Relaxed structures: Ti2WMoSe8

In Ti2WMoSe8, one Ti atom in 4 was replaced by Cd or Pb. All runs used one cell of 24 atoms, in which the atoms and the lattice relaxed.

Ti2WMoSe8 (Imm2), relaxed in r2SCAN+D3(BJ):
{"group": "Imm2", "cell": {"a": 3.382, "b": 25.711, "c": 5.859}, "sites": [["Mo", "2a", 0, 0, 0.6679], ["Se", "4d", 0, 0.0633, 0.3329], ["Se", "4d", 0, 0.1869, 0.6667], ["Se", "4d", 0, 0.3131, 0.6665], ["Se", "4d", 0, 0.4365, 0.334], ["Ti", "4d", 0, 0.2499, 0.3333], ["W", "2b", 0, 0.5, 0.6654]]}

Ti2WMoSe8 (Imm2), relaxed in rVV10:
{"group": "Imm2", "cell": {"a": 3.436, "b": 25.869, "c": 5.952}, "sites": [["Mo", "2a", 0, 0, 0.6679], ["Se", "4d", 0, 0.0642, 0.3329], ["Se", "4d", 0, 0.1863, 0.6669], ["Se", "4d", 0, 0.3137, 0.6665], ["Se", "4d", 0, 0.4357, 0.3337], ["Ti", "4d", 0, 0.2498, 0.3334], ["W", "2b", 0, 0.5, 0.6653]]}

Cd substituting for Ti in Ti2WMoSe8 (Imm2), 1 in 4, relaxed in r2SCAN+D3(BJ):
24
Lattice="-6.7766 0 -0.0001 -3.3883 -0.0009 5.8697 -1.6942 13.0079 -2.9369" pbc="T T T"
Se -6.78 11.38 -1.961
Se -3.385 11.377 -1.959
Se -5.083 8.197 -1.129
Se -1.694 4.882 -0.979
Se -1.694 8.127 -0.979
Se -5.081 1.635 0.974
Se -1.696 1.63 0.97
Ti -8.471 6.505 0.977
Cd -5.082 6.503 0.977
Se -8.472 11.381 0.974
Se -5.081 11.375 0.978
Mo -6.776 0.005 1.949
Mo -3.388 -0.001 1.949
Se -6.907 4.81 2.031
Se -3.258 4.81 2.031
Se -10.035 8.197 2.031
Se -6.906 8.197 2.031
W -6.777 13.001 1.962
Se -6.773 1.625 3.92
Se -3.392 1.622 3.918
Ti -10.166 6.504 3.913
Ti -6.776 6.504 3.913
Se -8.471 4.81 4.74
W -8.471 -0.001 4.899

Cd substituting for Ti in Ti2WMoSe8 (Imm2), 1 in 4, relaxed in rVV10:
24
Lattice="-6.8877 0 0 -3.4439 -0.0012 5.9659 -1.7219 13.0993 -2.9856" pbc="T T T"
Se -6.892 11.442 -1.992
Se -3.439 11.438 -1.99
Se -5.166 8.276 -1.153
Se -1.722 4.901 -0.995
Se -1.722 8.197 -0.995
Se -5.164 1.668 0.99
Se -1.724 1.661 0.985
Ti -8.61 6.55 0.993
Cd -5.166 6.55 0.993
Se -8.612 11.441 0.988
Se -5.164 11.435 0.993
Mo -6.888 0.007 1.98
Mo -3.444 0 1.981
W -6.888 13.09 1.994
Se -7.024 4.823 2.065
Se -3.308 4.823 2.065
Se -10.195 8.276 2.067
Se -7.024 8.276 2.067
Se -6.883 1.656 3.985
Se -3.448 1.653 3.982
Ti -10.332 6.548 3.976
Ti -6.887 6.548 3.976
Se -8.61 4.822 4.813
W -8.61 -0.001 4.98

Pb substituting for Ti in Ti2WMoSe8 (Imm2), 1 in 4, relaxed in r2SCAN+D3(BJ):
24
Lattice="-6.8419 0.0008 0.0008 -3.4217 -0.0001 5.9269 -1.7117 13.0006 -2.9642" pbc="T T T"
Se -6.848 11.385 -1.979
Se -3.417 11.381 -1.976
Se -5.132 8.231 -1.208
Se -1.71 4.889 -0.988
Se -1.71 8.113 -0.987
Se -5.129 1.628 0.982
Se -1.712 1.62 0.976
Ti -8.553 6.503 0.991
Pb -5.136 6.499 0.988
Se -8.556 11.386 0.984
Se -5.131 11.378 0.99
Mo -6.842 0.009 1.968
Mo -3.421 0 1.967
W -6.843 12.992 1.983
Se -7.037 4.769 2.088
Se -3.228 4.769 2.085
Se -10.075 8.231 2.088
Se -7.039 8.235 2.091
Ti -6.845 6.5 3.95
Se -6.837 1.616 3.961
Se -3.425 1.612 3.958
Ti -10.261 6.5 3.951
Se -8.552 4.769 4.716
W -8.553 0.001 4.948

Pb substituting for Ti in Ti2WMoSe8 (Imm2), 1 in 4, relaxed in rVV10:
24
Lattice="-6.9605 0.0002 0 -3.4803 -0.001 6.0294 -1.7406 13.0922 -3.0171" pbc="T T T"
Se -6.967 11.449 -2.014
Se -3.473 11.444 -2.011
Se -5.221 8.313 -1.251
Se -1.74 4.906 -1.006
Se -1.741 8.186 -1.005
Se -1.742 1.648 0.991
Se -5.217 1.659 0.998
Ti -8.702 6.548 1.004
Pb -5.222 6.545 1.004
Se -8.704 11.447 0.996
Se -5.217 11.437 1.004
Mo -6.96 0.011 2.001
Mo -3.48 0 2.001
W -6.96 13.08 2.015
Se -7.175 4.779 2.131
Se -3.267 4.778 2.131
Se -10.23 8.313 2.134
Se -7.174 8.313 2.135
Se -6.954 1.644 4.03
Se -3.486 1.639 4.027
Ti -10.441 6.545 4.019
Ti -6.961 6.544 4.02
Se -8.701 4.777 4.776
W -8.7 -0.001 5.033
